Computed properties of Yb3Ag2HgGe3 (Amm2)

This crystal was modelled from YbAgGe (P-62m) by replacing 33.3% of the Ag by Hg in an ordered pattern. Relaxed with r2SCAN (VASP) in place of r2SCAN (our DFT code), this cell has proportions that differ by 3%, so its geometry is uncertain.

Method
We optimised the atoms and lattice with plane-wave r2SCAN in our DFT code, keeping the symmetry. For comparison we relaxed it with the hybrid HSE06 (our DFT code), PBEsol (our DFT code) and the machine-learned potential MACE-MPA-0.

Computing times, on virtual CPUs of a shared AMD EPYC server
Method | k-points | One run
r2SCAN (our DFT code) | 5×5×8 | 2.8 min on 2 CPUs
r2SCAN (VASP) | 5×5×8 | not given
PBEsol (our DFT code) | 5×5×8 | 2.6 min on 1 CPU
TPSS (VASP) | 5×5×8 | not given
HSE12 (our DFT code) | 5×5×8 | 3.4 min on 12 CPUs
HSE06 (our DFT code) | 5×5×8 | 3.1 min on 12 CPUs
MACE-MPA-0 | n/a | under 1 s on 1 CPU
One run is the wall time to compute the 9-atom cell from scratch, at fixed geometry with those k-points, plus any analysis of its bands, orbitals and charges, which differs between methods.

HSE06 tends to make a metal's bands too wide and its moments too large, so a GGA is often nearer to measurement. The density of states is a broadened average over interpolated bands, and can be 20% or more from the value at the Fermi level itself.

Properties
Property | r2SCAN | HSE06 | PBEsol | MACE-MPA-0
Formation energy (eV/atom) | −0.578 | −0.448 | −0.575 | −0.525
Volume per atom (Å³) | 21.09 | 22.09 | 20.39 | 21.96
Bulk modulus (GPa) | 73 | n/a | 77 | 58
Density of states within 0.4 eV of E_F (states/eV per atom) | 4.44 | 0.53 | 4.42 | n/a
Shear modulus (GPa) | 37 | n/a | 39 | 25
Debye temperature from elasticity (K) | 230 | n/a | 236 | 192

It has no band gap in r2SCAN. It has none in HSE12 or HSE06 either. In VASP, r2SCAN gives a density of states within 0.4 eV of E_F of 0.44 states/eV per atom. TM in the program VASP has no result, as its relaxation didn't settle in 14 steps.

Stability
At 0 K, PBEsol finds no imaginary vibration at the zone centre. Its r2SCAN energy of mixing from YbAgGe and YbHgGe in the P-62m structure is −15 meV/atom.

Structure
The crystal is orthorhombic (Amm2). Its primitive cell in extended XYZ format, in Å:
9
Lattice="7.1959 0 0 -3.598 6.1742 0 0 0 4.2713" pbc="T T T"
Ge 0.056 0 0
Ge -0.032 4.072 2.136
Ge 3.566 2.102 2.136
Hg 5.392 0 2.136
Ag 0.921 1.539 2.136
Ag -2.676 4.635 2.136
Yb 3.015 0 0
Yb 2.075 3.584 0
Yb 5.673 2.591 0